Pb2BiInS5 (Cmc21)

This crystal was derived from Ba2BiInS5 (Cmc21) by replacing Ba by Pb.

We optimised the atoms and lattice with plane-wave HSE06 in VASP, keeping the symmetry. We then ran the hybrid M08-HX (VASP) on the result. For comparison we relaxed it with r2SCAN (VASP) and the machine-learned potential PET-OMat-S.

Computing times, on virtual CPUs of a shared Intel Xeon server
Method | k-points | One run
HSE06 (VASP) | 3×3×1 | 11 min on 16 CPUs
r2SCAN (VASP) | 5×5×2 | 3.3 min on 12 CPUs
LAK (VASP) | 5×5×2 | 15 min on 2 CPUs
M08-HX (VASP) | 3×3×1 | 6.7 min on 16 CPUs
PET-OMat-S | n/a | under 1 s on 1 CPU
One run is the wall time to compute the 18-atom cell from scratch, at fixed geometry with those k-points, plus any analysis of its bands, orbitals and charges, which differs between methods. Semilocal runs correct the energies, forces and stresses of HSE06 (VASP) for a coarse k-mesh, and a single run's time leaves them out.

The M08-HX k-mesh misses a band edge, which was reached by a step of 0.08 eV along the r2SCAN bands. Spin-orbit coupling is left out of the properties listed below, though the crystal holds Bi and Pb. The formation energy's elemental references include the S8 molecule. M08-HX is a global hybrid meta-GGA of the Minnesota family, with many parameters that were fitted to molecules. M08-HX typically makes a semiconductor's gap 2.1 eV too wide. The HSE06 k-mesh is coarse, which can put its gap about 0.1 eV off.

The crystal is orthorhombic, Cmc21 (No. 36), with a = 4.046 Å, b = 18.494 Å, c = 12.339 Å. Its sites are S 4a (0, 0.0500, 0.3752), 4a (0, 0.7175, 0.4825), 4a (0, 0.6793, 0.1721), 4a (0, 0.3584, 0.3236), 4a (0, 0.4870, 0.0937); In 4a (0, 0.5566, 0.2598); Pb 4a (0, 0.1286, 0.9920), 4a (0, 0.1160, 0.6184); Bi 4a (0, 0.2169, 0.3320). In has 4 S at 2.42 to 2.51 Å; Bi has 6 S at 2.62 to 3.13 Å.

Property | Method and value
Band gap (eV) | HSE06 gives 2.05, r2SCAN gives 1.67, M08-HX gives 4.30
Formation energy (eV/atom) | HSE06 gives −0.514, r2SCAN gives −0.624, PET-OMat-S gives −0.486
Volume per atom (Å³) | HSE06 gives 25.65, r2SCAN gives 25.42, PET-OMat-S gives 26.42
Bulk modulus (GPa) | PET-OMat-S gives 22
Harmonic-mean hole mass (m_e) | r2SCAN gives 0.59

In HSE06 the gap is indirect.

At 0 K, PET-OMat-S finds no imaginary vibration in a supercell of 72 atoms.